Crystal record: V6CrRu (Cmmm)

The starting structure is a calculated one from the Alexandria database (agm005749340).

Method
We optimised the atoms and lattice with plane-wave r2SCAN in VASP, keeping the symmetry. We then ran the hybrid HSE06 (VASP) on the result. For comparison we relaxed it with PBEsol (VASP) and the machine-learned potential SevenNet-l3i5.

Computing times, on virtual CPUs of a shared Intel Xeon server
Method | k-points | One run
r2SCAN (VASP) | 8×8×10 | not given
r2SCAN (GPAW) | 8×8×10 | 11 min on 8 CPUs
PBEsol (VASP) | 8×8×10 | not given
MS2 (VASP) | 8×8×10 | not given
HSE06 (VASP) | 6×6×8 | not given
SevenNet-l3i5 | n/a | under 1 s on 1 CPU
One run is the wall time to compute the 8-atom cell from scratch, at fixed geometry with those k-points, plus any analysis of its bands, orbitals and charges, which differs between methods. HSE06 (VASP) takes its exact exchange from every second k-point along each axis.

The properties listed below are for a state with no moment on Cr. HSE06 tends to make a metal's bands too wide and its moments too large, so a GGA is often nearer to measurement. The density of states is a broadened average over interpolated bands, and can be 20% or more from the value at the Fermi level itself.

Structure
The crystal is orthorhombic (Cmmm). Its primitive cell in fractional coordinates:
a, b, c = 5.139, 5.139, 4.158 Å; α, β, γ = 90°, 90°, 109.65°
V 0 0.5 0
V 0.5 0 0
V 0.243 0.243 0.5
V 0.757 0.757 0.5
V 0.7526 0.2474 0.5
V 0.2474 0.7526 0.5
Cr 0 0 0
Ru 0.5 0.5 0

Stability
At 0 K, SevenNet-l3i5 finds no imaginary vibration in a supercell of 64 atoms.

Properties
Property | Method and value
Formation energy (eV/atom) | r2SCAN gives −0.169, PBEsol gives −0.183, SevenNet-l3i5 gives −0.144
Volume per atom (Å³) | r2SCAN gives 12.93, PBEsol gives 12.64, SevenNet-l3i5 gives 13.23
Bulk modulus (GPa) | SevenNet-l3i5 gives 203
Density of states at E_F (states/eV per atom) | r2SCAN gives 1.10, HSE06 gives 0.69, PBEsol gives 1.07

It has no band gap in r2SCAN, and the states at the Fermi level are mainly V d. It has none in HSE06 either.